Relaxed structures: Zr5Sn3Se

Biaxial strain was applied to Zr5Sn3Se in the (0001) plane. Positive strain is tensile. Indices refer to the conventional cell of the ordered crystal (P63/mcm). The atoms and the rest of the lattice relaxed, so that the only stress is the imposed one.

Zr5Sn3Se (P63/mcm), relaxed in PBEsol (VASP):
{"group": "P6_3/mcm", "cell": {"a": 8.542, "c": 5.983}, "sites": [["Se", "2b", 0, 0, 0], ["Sn", "6g", 0, 0.3958, 0.25], ["Zr", "4d", "1/3", "2/3", 0], ["Zr", "6g", 0, 0.2621, 0.75]]}

Zr5Sn3Se (P63/mcm), -1.6% biaxial strain in the (0001) plane, relaxed in PBEsol (VASP):
{"group": "P6_3/mcm", "cell": {"a": 8.405, "c": 6.048}, "sites": [["Se", "2b", 0, 0, 0], ["Sn", "6g", 0, 0.3955, 0.25], ["Zr", "4d", "1/3", "2/3", 0], ["Zr", "6g", 0, 0.2619, 0.75]]}

Zr5Sn3Se (P63/mcm), -0.8% biaxial strain in the (0001) plane, relaxed in PBEsol (VASP):
{"group": "P6_3/mcm", "cell": {"a": 8.474, "c": 6.014}, "sites": [["Se", "2b", 0, 0, 0], ["Sn", "6g", 0, 0.3956, 0.25], ["Zr", "4d", "1/3", "2/3", 0], ["Zr", "6g", 0, 0.262, 0.75]]}

Zr5Sn3Se (P63/mcm), +0.8% biaxial strain in the (0001) plane, relaxed in PBEsol (VASP):
{"group": "P6_3/mcm", "cell": {"a": 8.61, "c": 5.955}, "sites": [["Se", "2b", 0, 0, 0], ["Sn", "6g", 0, 0.396, 0.25], ["Zr", "4d", "1/3", "2/3", 0], ["Zr", "6g", 0, 0.262, 0.75]]}

Zr5Sn3Se (P63/mcm), +1.6% biaxial strain in the (0001) plane, relaxed in PBEsol (VASP):
{"group": "P6_3/mcm", "cell": {"a": 8.679, "c": 5.929}, "sites": [["Se", "2b", 0, 0, 0], ["Sn", "6g", 0, 0.3963, 0.25], ["Zr", "4d", "1/3", "2/3", 0], ["Zr", "6g", 0, 0.2619, 0.75]]}

Zr5Sn3Se (P63/mcm), +1.6% biaxial strain in the (0001) plane, other dimensions held, relaxed in PBEsol (VASP):
{"group": "P6_3/mcm", "cell": {"a": 8.679, "c": 5.983}, "sites": [["Se", "2b", 0, 0, 0], ["Sn", "6g", 0, 0.3965, 0.25], ["Zr", "4d", "1/3", "2/3", 0], ["Zr", "6g", 0, 0.2616, 0.75]]}
